Relaxed structures: Y3Sc3In2N8

In Y3Sc3In2N8, one N atom in 16 (next to 1 In, 2 Sc and 3 Y) was replaced by C, P or S. All runs used one cell of 32 atoms, in which the atoms and the lattice relaxed.

Y3Sc3In2N8 (P2/m), relaxed in r2SCAN+D3(BJ)-ATM:
{"group": "P2/m", "cell": {"a": 5.73, "b": 3.32, "c": 10.935, "beta": 99.05}, "sites": [["In", "1c", 0, 0, 0.5], ["In", "1d", 0.5, 0, 0], ["N", "2m", 0.1232, 0, 0.877], ["N", "2m", 0.3742, 0, 0.6343], ["N", "2n", 0.1129, 0.5, 0.3723], ["N", "2n", 0.3741, 0.5, 0.1215], ["Sc", "1b", 0, 0.5, 0], ["Sc", "2n", 0.2502, 0.5, 0.7537], ["Y", "1h", 0.5, 0.5, 0.5], ["Y", "2m", 0.2466, 0, 0.2453]]}

C substituting for N (next to 1 In, 2 Sc and 3 Y) in Y3Sc3In2N8 (P2/m), 1 in 16, relaxed in r2SCAN:
32
Lattice="-5.7308 3.3449 -0.03 5.7308 3.3449 0.03 1.8543 3.3449 -10.8616" pbc="T T T"
Sc 1.85 5.031 -10.853
In -1.003 6.69 -10.859
Sc 1.85 8.348 -10.853
In 4.716 6.69 -10.844
N 3.767 5.014 -9.536
N 0.921 6.69 -9.531
N 6.645 6.69 -9.5
N 3.767 8.365 -9.536
Sc -0.015 5.021 -8.185
Y -2.909 6.69 -8.225
Y 2.829 6.69 -8.197
Sc -0.015 8.358 -8.185
N -0.956 6.69 -6.911
N 4.791 6.69 -6.881
N 1.812 5.033 -6.848
N 1.812 8.347 -6.848
Y -1.928 5.003 -5.463
In 0.957 3.345 -5.435
Y 3.803 5.032 -5.433
In 0.928 6.69 -5.427
N 0.024 1.666 -4.048
N -2.919 3.345 -3.996
C 2.784 3.345 -3.967
N 0.024 5.024 -4.048
Y -0.956 3.345 -2.68
Sc -3.84 4.994 -2.674
Y 4.766 3.345 -2.624
Sc 1.891 5.041 -2.645
N -1.923 1.679 -1.324
N 0.909 3.345 -1.296
N -1.923 5.01 -1.324
N 0.921 6.69 -1.329

C substituting for N (next to 1 In, 2 Sc and 3 Y) in Y3Sc3In2N8 (P2/m), 1 in 16, relaxed in PBEsol:
32
Lattice="-5.6959 3.3252 -0.0396 5.6959 3.3252 0.0396 1.8243 3.3252 -10.7885" pbc="T T T"
Sc 1.817 5.001 -10.78
In -1.016 6.65 -10.791
Sc 1.817 8.3 -10.78
N 0.9 3.325 -9.464
N 3.725 4.985 -9.465
N 0.907 6.65 -9.464
N 3.725 8.316 -9.465
Y -2.905 6.65 -8.175
Sc -0.029 4.992 -8.136
Y 2.799 6.65 -8.138
Sc -0.029 8.308 -8.136
N -0.968 6.65 -6.875
N 1.792 5.003 -6.808
N 4.743 6.65 -6.834
N 1.792 8.297 -6.808
In 0.947 3.325 -5.394
Y -1.924 4.973 -5.431
Y 3.772 5.003 -5.392
In 0.913 6.65 -5.391
N 0.013 1.655 -4.015
N -2.901 3.325 -3.968
N 0.013 4.995 -4.015
C 2.764 3.325 -3.932
Y -0.957 3.325 -2.667
Sc -3.825 4.963 -2.658
Y 4.73 3.325 -2.603
Sc 1.871 5.012 -2.618
N -1.91 1.669 -1.323
N 0.896 3.325 -1.293
N -1.91 4.981 -1.323
N 0.909 6.65 -1.324
In 2.843 3.325 0.021

C substituting for N (next to 1 In, 2 Sc and 3 Y) in Y3Sc3In2N8 (P2/m), 1 in 16, relaxed in r2SCAN+D3(BJ)-ATM:
32
Lattice="-5.7161 3.3365 -0.0294 5.7161 3.3365 0.0294 1.8505 3.3365 -10.834" pbc="T T T"
Sc 1.846 5.018 -10.826
In -1 6.673 -10.832
In 4.705 6.673 -10.817
Sc 1.846 8.328 -10.826
N 3.76 5.002 -9.512
N 0.92 6.673 -9.507
N 6.629 6.673 -9.477
N 3.76 8.344 -9.512
Sc -0.016 5.009 -8.167
Y -2.902 6.673 -8.203
Y 2.822 6.673 -8.176
Sc -0.016 8.337 -8.167
N -0.952 6.673 -6.894
N 4.781 6.673 -6.865
N 1.808 5.02 -6.83
N 1.808 8.326 -6.83
In 0.954 3.336 -5.422
Y -1.923 4.991 -5.449
Y 3.793 5.019 -5.419
In 0.926 6.673 -5.414
N 0.025 1.662 -4.038
N -2.912 3.336 -3.985
C 2.777 3.336 -3.956
N 0.025 5.011 -4.038
Y -0.954 3.336 -2.674
Sc -3.831 4.982 -2.666
Y 4.754 3.336 -2.619
Sc 1.886 5.027 -2.637
N -1.918 1.675 -1.32
N 0.908 3.336 -1.293
N -1.918 4.998 -1.32
N 0.919 6.673 -1.323

C substituting for N (next to 1 In, 2 Sc and 3 Y) in Y3Sc3In2N8 (P2/m), 1 in 16, relaxed in HSE06:
32
Lattice="-5.6972 3.3415 -0.0183 5.6972 3.3415 0.0183 1.8655 3.3415 -10.8391" pbc="T T T"
Sc 1.864 5.028 -10.834
In -0.97 6.683 -10.828
In 4.711 6.683 -10.826
Sc 1.864 8.338 -10.834
N 3.767 5.009 -9.515
N 0.932 6.683 -9.506
N 6.621 6.683 -9.49
N 3.767 8.357 -9.515
Sc -0.003 5.018 -8.169
Y -2.875 6.683 -8.203
Y 2.828 6.683 -8.183
Sc -0.003 8.348 -8.169
N -0.935 6.683 -6.887
N 4.782 6.683 -6.872
N 1.82 5.028 -6.832
N 1.82 8.338 -6.832
In 0.937 3.341 -5.456
Y -1.916 4.998 -5.445
Y 3.782 5.026 -5.427
In 0.93 6.683 -5.417
N 0.037 1.665 -4.044
N -2.893 3.341 -3.978
C 2.768 3.341 -3.953
N 0.037 5.018 -4.044
Y -0.931 3.341 -2.676
Sc -3.797 4.98 -2.657
Y 4.742 3.341 -2.622
Sc 1.9 5.044 -2.639
N -1.909 1.678 -1.323
N 0.904 3.341 -1.279
N -1.909 5.005 -1.323
N 0.906 6.683 -1.324

P substituting for N (next to 1 In, 2 Sc and 3 Y) in Y3Sc3In2N8 (P2/m), 1 in 16, relaxed in r2SCAN:
32
Lattice="-5.7965 3.3749 -0.0653 5.7965 3.3749 0.0653 1.8094 3.3749 -10.9723" pbc="T T T"
Sc 1.801 5.099 -10.961
Sc 1.801 8.401 -10.961
In -1.04 6.75 -10.93
In 4.728 6.75 -10.909
N 3.764 5.057 -9.613
N 0.86 6.75 -9.619
N 6.651 6.75 -9.562
N 3.764 8.443 -9.613
Y -3.012 6.75 -8.354
Sc -0.081 5.088 -8.316
Y 2.791 6.75 -8.288
Sc -0.081 8.412 -8.316
N 1.751 5.091 -6.956
N -1.05 6.75 -7.025
N 4.753 6.75 -6.974
N 1.751 8.409 -6.956
In 0.806 3.375 -5.694
Y -1.95 5.012 -5.593
Y 3.846 5.113 -5.528
In 0.883 6.75 -5.474
N -0.108 5.109 -4.167
N 5.689 5.016 -4.102
N -2.963 3.375 -3.967
P 2.619 3.375 -3.984
Y -0.817 3.375 -2.793
Y -0.864 6.75 -2.702
Sc -3.763 4.897 -2.527
Sc 2.034 5.228 -2.461
N -1.923 1.708 -1.341
N -4.839 3.375 -1.347
N -1.923 5.041 -1.341
N 0.896 3.375 -1.191

P substituting for N (next to 1 In, 2 Sc and 3 Y) in Y3Sc3In2N8 (P2/m), 1 in 16, relaxed in PBEsol:
32
Lattice="-5.755 3.3556 -0.076 5.755 3.3556 0.076 1.7754 3.3556 -10.901" pbc="T T T"
Sc 1.769 5.068 -10.892
In -1.05 6.711 -10.863
Sc 1.769 8.354 -10.892
In 4.676 6.711 -10.833
N 0.838 6.711 -9.551
N 3.717 5.028 -9.542
N 6.588 6.711 -9.48
N 3.717 8.395 -9.542
Sc -0.098 5.058 -8.273
Y -3.005 6.711 -8.307
Sc -0.098 8.365 -8.273
Y 2.755 6.711 -8.232
N -1.066 6.711 -6.983
N 1.727 5.062 -6.917
N 4.691 6.711 -6.93
N 1.727 8.361 -6.917
In 0.781 3.356 -5.669
Y -1.951 4.984 -5.562
Y 3.804 5.083 -5.486
In 0.865 6.711 -5.444
N 5.636 4.987 -4.067
N -0.119 5.08 -4.143
N -2.941 3.356 -3.934
P 2.578 3.356 -3.944
Y -0.804 3.356 -2.782
Y -0.859 6.711 -2.691
Sc -3.733 4.866 -2.506
Sc 2.022 5.201 -2.43
N -1.901 1.698 -1.344
N -4.817 3.356 -1.342
N -1.901 5.013 -1.344
N 0.883 3.356 -1.178

P substituting for N (next to 1 In, 2 Sc and 3 Y) in Y3Sc3In2N8 (P2/m), 1 in 16, relaxed in r2SCAN+D3(BJ)-ATM:
32
Lattice="-5.7806 3.3661 -0.0632 5.7806 3.3661 0.0632 1.8081 3.3661 -10.9424" pbc="T T T"
Sc 1.799 5.084 -10.93
In -1.036 6.732 -10.902
In 4.717 6.732 -10.883
Sc 1.799 8.381 -10.93
N 3.757 5.043 -9.588
N 0.862 6.732 -9.595
N 3.757 8.421 -9.588
N 6.637 6.732 -9.54
Sc -0.078 5.075 -8.294
Y -3 6.732 -8.328
Y 2.786 6.732 -8.266
Sc -0.078 8.39 -8.294
N -1.041 6.732 -7.005
N 4.746 6.732 -6.959
N 1.75 5.078 -6.936
N 1.75 8.387 -6.936
In 0.806 3.366 -5.675
Y -1.94 4.999 -5.577
Y 3.84 5.1 -5.514
In 0.888 6.732 -5.456
N -0.1 5.093 -4.151
N 5.681 5.005 -4.088
N -2.957 3.366 -3.96
P 2.618 3.366 -3.976
Y -0.822 3.366 -2.781
Y -0.863 6.732 -2.691
Sc -3.761 4.888 -2.522
Sc 2.019 5.21 -2.458
N -1.92 1.704 -1.337
N -4.828 3.366 -1.339
N -1.92 5.029 -1.337
N 0.896 3.366 -1.194

P substituting for N (next to 1 In, 2 Sc and 3 Y) in Y3Sc3In2N8 (P2/m), 1 in 16, relaxed in HSE06:
32
Lattice="-5.7779 3.3647 -0.0567 5.7779 3.3647 0.0567 1.8194 3.3647 -10.9379" pbc="T T T"
Sc 1.806 5.083 -10.923
In -1.025 6.729 -10.895
In 4.724 6.729 -10.882
Sc 1.806 8.375 -10.923
N 3.766 5.041 -9.584
N 0.875 6.729 -9.593
N 3.766 8.417 -9.584
N 6.647 6.729 -9.546
Sc -0.067 5.074 -8.283
Y -2.988 6.729 -8.319
Y 2.795 6.729 -8.261
Sc -0.067 8.385 -8.283
N -1.028 6.729 -7
N 4.758 6.729 -6.955
N 1.76 5.076 -6.934
N 1.76 8.383 -6.934
In 0.819 3.365 -5.675
Y -1.928 4.997 -5.569
Y 3.85 5.097 -5.512
In 0.896 6.729 -5.445
N 5.684 5.004 -4.085
N -0.094 5.09 -4.142
N -2.953 3.365 -3.963
P 2.629 3.365 -3.983
Y -0.829 3.365 -2.778
Y -0.866 6.729 -2.687
Sc -3.766 4.887 -2.522
Sc 2.012 5.207 -2.465
N -1.923 1.702 -1.335
N -4.819 3.365 -1.342
N -1.923 5.027 -1.335
N 0.897 3.365 -1.201

S substituting for N (next to 1 In, 2 Sc and 3 Y) in Y3Sc3In2N8 (P2/m), 1 in 16, relaxed in r2SCAN:
32
Lattice="-5.7968 3.3581 -0.0628 5.7968 3.3581 0.0628 1.8139 3.3581 -10.9294" pbc="T T T"
Sc 1.8 5.065 -10.9
In -1.045 6.716 -10.901
In 4.717 6.716 -10.881
Sc 1.8 8.367 -10.9
N 3.765 5.034 -9.578
N 0.87 6.716 -9.595
N 3.765 8.398 -9.578
N 6.665 6.716 -9.539
Sc -0.096 5.058 -8.3
Y 2.776 6.716 -8.252
Sc -0.096 8.374 -8.3
Y 2.785 3.358 -8.246
N -1.029 6.716 -6.985
N 4.757 6.716 -6.951
N 1.782 5.044 -6.87
N 1.782 8.388 -6.87
In 0.776 3.358 -5.667
Y -1.929 4.981 -5.587
Y 3.868 5.093 -5.524
In 0.926 6.716 -5.432
N 5.761 5.016 -4.056
N -0.036 5.058 -4.119
N -2.961 3.358 -3.985
S 2.698 3.358 -3.977
Y -0.897 3.358 -2.746
Y -0.869 6.716 -2.651
Sc -3.841 4.898 -2.54
Sc 1.956 5.176 -2.478
N -1.947 1.687 -1.35
N -4.832 3.358 -1.36
N -1.947 5.029 -1.35
N 0.928 3.358 -1.262

S substituting for N (next to 1 In, 2 Sc and 3 Y) in Y3Sc3In2N8 (P2/m), 1 in 16, relaxed in PBEsol:
32
Lattice="-5.7573 3.3386 -0.0704 5.7573 3.3386 0.0704 1.7864 3.3386 -10.858" pbc="T T T"
Sc 1.773 5.034 -10.828
In -1.051 6.677 -10.834
In 4.67 6.677 -10.805
Sc 1.773 8.32 -10.828
N 3.722 5.005 -9.508
N 0.856 6.677 -9.531
N 6.612 6.677 -9.466
N 3.722 8.349 -9.508
Sc -0.111 5.028 -8.252
Sc -0.111 8.326 -8.252
Y 2.753 3.339 -8.187
Y 2.744 6.677 -8.194
N -1.037 6.677 -6.949
N 4.705 6.677 -6.912
N 1.763 5.016 -6.83
N 1.763 8.339 -6.83
In 0.756 3.339 -5.635
Y -1.926 4.953 -5.552
Y 3.831 5.063 -5.481
In 0.914 6.677 -5.399
N -0.042 5.027 -4.089
N -2.938 3.339 -3.955
N 5.715 4.989 -4.019
S 2.671 3.339 -3.943
Y -0.889 3.339 -2.731
Y -0.865 6.677 -2.641
Sc -3.813 4.871 -2.522
Sc 1.945 5.145 -2.452
N -1.928 1.676 -1.351
N -4.808 3.339 -1.356
N -1.928 5.001 -1.351
N 0.916 3.339 -1.254

S substituting for N (next to 1 In, 2 Sc and 3 Y) in Y3Sc3In2N8 (P2/m), 1 in 16, relaxed in r2SCAN+D3(BJ)-ATM:
32
Lattice="-5.7807 3.3495 -0.0614 5.7807 3.3495 0.0614 1.8112 3.3495 -10.9004" pbc="T T T"
Sc 1.797 5.051 -10.87
In -1.04 6.699 -10.873
In 4.706 6.699 -10.853
Sc 1.797 8.347 -10.87
N 3.757 5.021 -9.553
N 0.869 6.699 -9.57
N 3.757 8.376 -9.553
N 6.649 6.699 -9.516
Sc -0.094 5.045 -8.278
Sc -0.094 8.353 -8.278
Y 2.779 3.349 -8.223
Y 2.77 6.699 -8.23
N -1.021 6.699 -6.967
N 1.779 5.031 -6.852
N 4.746 6.699 -6.935
N 1.779 8.366 -6.852
In 0.775 3.349 -5.65
Y -1.923 4.967 -5.571
Y 3.858 5.081 -5.509
In 0.926 6.699 -5.418
N -0.031 5.044 -4.106
N -2.952 3.349 -3.978
S 2.693 3.349 -3.968
N 5.749 5.004 -4.044
Y -0.897 3.349 -2.736
Y -0.867 6.699 -2.643
Sc -3.835 4.888 -2.534
Sc 1.946 5.16 -2.472
N -4.819 3.349 -1.353
N -1.941 1.682 -1.346
N 0.928 3.349 -1.262
N -1.941 5.017 -1.346

S substituting for N (next to 1 In, 2 Sc and 3 Y) in Y3Sc3In2N8 (P2/m), 1 in 16, relaxed in HSE06:
32
Lattice="-5.7781 3.3463 -0.0597 5.7781 3.3463 0.0597 1.8135 3.3463 -10.8946" pbc="T T T"
Sc 1.799 5.046 -10.864
In -1.036 6.693 -10.865
Sc 1.799 8.339 -10.864
In 4.707 6.693 -10.848
N 0.873 6.693 -9.565
N 3.758 5.017 -9.548
N 6.65 6.693 -9.514
N 3.758 8.368 -9.548
Sc -0.091 5.042 -8.267
Sc -0.091 8.344 -8.267
Y 2.781 3.346 -8.218
Y 2.773 6.693 -8.225
N -1.017 6.693 -6.963
N 4.749 6.693 -6.929
N 1.781 5.027 -6.847
N 1.781 8.358 -6.847
In 0.777 3.346 -5.649
Y -1.921 4.962 -5.565
Y 3.857 5.076 -5.506
In 0.926 6.693 -5.413
N -0.03 5.038 -4.104
N -2.951 3.346 -3.977
S 2.694 3.346 -3.968
N 5.748 5 -4.044
Y -0.899 3.346 -2.735
Y -0.868 6.693 -2.642
Sc -3.835 4.883 -2.536
Sc 1.944 5.156 -2.476
N -4.816 3.346 -1.356
N -1.941 1.681 -1.345
N 0.928 3.346 -1.263
N -1.941 5.012 -1.345
